Relaxed structures: Hf2SnS3Se3

In Hf2SnS3Se3, every Hf atom was replaced by Ti, Ge, Zr or Nb. Each began in the structure of Hf2SnS3Se3, and the atoms and the lattice relaxed within its symmetry.

Ti2SnS3Se3 (P3m1), relaxed in r2SCAN+D3(BJ):
{"group": "P3m1", "cell": {"a": 3.562, "c": 17.9}, "sites": [["S", "1b", "1/3", "2/3", 0.0874], ["S", "1c", "2/3", "1/3", 0.2536], ["S", "1c", "2/3", "1/3", 0.9202], ["Se", "1b", "1/3", "2/3", 0.4125], ["Se", "1b", "1/3", "2/3", 0.7501], ["Se", "1c", "2/3", "1/3", 0.5812], ["Sn", "1a", 0, 0, 0.0039], ["Ti", "1a", 0, 0, 0.3257], ["Ti", "1a", 0, 0, 0.6655]]}

Ti2SnS3Se3 (P3m1), relaxed in rVV10:
{"group": "P3m1", "cell": {"a": 3.618, "c": 17.869}, "sites": [["S", "1b", "1/3", "2/3", 0.0893], ["S", "1c", "2/3", "1/3", 0.2523], ["S", "1c", "2/3", "1/3", 0.9179], ["Se", "1b", "1/3", "2/3", 0.4133], ["Se", "1b", "1/3", "2/3", 0.7523], ["Se", "1c", "2/3", "1/3", 0.5805], ["Sn", "1a", 0, 0, 0.0037], ["Ti", "1a", 0, 0, 0.3242], ["Ti", "1a", 0, 0, 0.6663]]}

Ge2SnS3Se3 (P3m1), relaxed in r2SCAN+D3(BJ):
{"group": "P3m1", "cell": {"a": 3.586, "c": 18.126}, "sites": [["Ge", "1a", 0, 0, 0.3271], ["Ge", "1a", 0, 0, 0.6666], ["S", "1b", "1/3", "2/3", 0.0859], ["S", "1c", "2/3", "1/3", 0.2529], ["S", "1c", "2/3", "1/3", 0.9217], ["Se", "1b", "1/3", "2/3", 0.4088], ["Se", "1b", "1/3", "2/3", 0.7487], ["Se", "1c", "2/3", "1/3", 0.5843], ["Sn", "1a", 0, 0, 0.004]]}

Ge2SnS3Se3 (P3m1), relaxed in rVV10:
{"group": "P3m1", "cell": {"a": 3.674, "c": 17.857}, "sites": [["Ge", "1a", 0, 0, 0.3262], ["Ge", "1a", 0, 0, 0.6662], ["S", "1b", "1/3", "2/3", 0.0896], ["S", "1c", "2/3", "1/3", 0.2489], ["S", "1c", "2/3", "1/3", 0.92], ["Se", "1b", "1/3", "2/3", 0.4121], ["Se", "1b", "1/3", "2/3", 0.7526], ["Se", "1c", "2/3", "1/3", 0.5793], ["Sn", "1a", 0, 0, 0.0051]]}

Zr2SnS3Se3 (P3m1), relaxed in r2SCAN+D3(BJ):
{"group": "P3m1", "cell": {"a": 3.724, "c": 18.074}, "sites": [["S", "1b", "1/3", "2/3", 0.0823], ["S", "1c", "2/3", "1/3", 0.2468], ["S", "1c", "2/3", "1/3", 0.9231], ["Se", "1b", "1/3", "2/3", 0.4132], ["Se", "1b", "1/3", "2/3", 0.7576], ["Se", "1c", "2/3", "1/3", 0.5812], ["Sn", "1a", 0, 0, 0.0027], ["Zr", "1a", 0, 0, 0.3236], ["Zr", "1a", 0, 0, 0.6694]]}

Zr2SnS3Se3 (P3m1), relaxed in rVV10:
{"group": "P3m1", "cell": {"a": 3.775, "c": 17.991}, "sites": [["S", "1b", "1/3", "2/3", 0.0848], ["S", "1c", "2/3", "1/3", 0.2453], ["S", "1c", "2/3", "1/3", 0.9204], ["Se", "1b", "1/3", "2/3", 0.4143], ["Se", "1b", "1/3", "2/3", 0.76], ["Se", "1c", "2/3", "1/3", 0.58], ["Sn", "1a", 0, 0, 0.0027], ["Zr", "1a", 0, 0, 0.3226], ["Zr", "1a", 0, 0, 0.6699]]}

Nb2SnS3Se3 (P3m1), relaxed in rVV10:
{"group": "P3m1", "cell": {"a": 3.591, "c": 18.167}, "sites": [["Nb", "1a", 0, 0, 0.3232], ["Nb", "1a", 0, 0, 0.6691], ["S", "1b", "1/3", "2/3", 0.0884], ["S", "1c", "2/3", "1/3", 0.2437], ["S", "1c", "2/3", "1/3", 0.9185], ["Se", "1b", "1/3", "2/3", 0.4152], ["Se", "1b", "1/3", "2/3", 0.7599], ["Se", "1c", "2/3", "1/3", 0.5782], ["Sn", "1a", 0, 0, 0.0037]]}

Ti2SnS3Se3 (P3m1), held on the lattice of Hf2SnS3Se3, relaxed in r2SCAN+D3(BJ):
{"group": "P3m1", "cell": {"a": 3.701, "c": 18.163}, "sites": [["S", "1b", "1/3", "2/3", 0.0832], ["S", "1c", "2/3", "1/3", 0.259], ["S", "1c", "2/3", "1/3", 0.9232], ["Se", "1b", "1/3", "2/3", 0.4097], ["Se", "1b", "1/3", "2/3", 0.7454], ["Se", "1c", "2/3", "1/3", 0.5847], ["Sn", "1a", 0, 0, 0.0032], ["Ti", "1a", 0, 0, 0.3265], ["Ti", "1a", 0, 0, 0.665]]}

Ti2SnS3Se3 (P3m1), held on the lattice of Hf2SnS3Se3, relaxed in rVV10:
{"group": "P3m1", "cell": {"a": 3.756, "c": 18.058}, "sites": [["S", "1b", "1/3", "2/3", 0.0856], ["S", "1c", "2/3", "1/3", 0.2575], ["S", "1c", "2/3", "1/3", 0.9201], ["Se", "1b", "1/3", "2/3", 0.411], ["Se", "1b", "1/3", "2/3", 0.7483], ["Se", "1c", "2/3", "1/3", 0.5837], ["Sn", "1a", 0, 0, 0.0029], ["Ti", "1a", 0, 0, 0.3249], ["Ti", "1a", 0, 0, 0.6659]]}
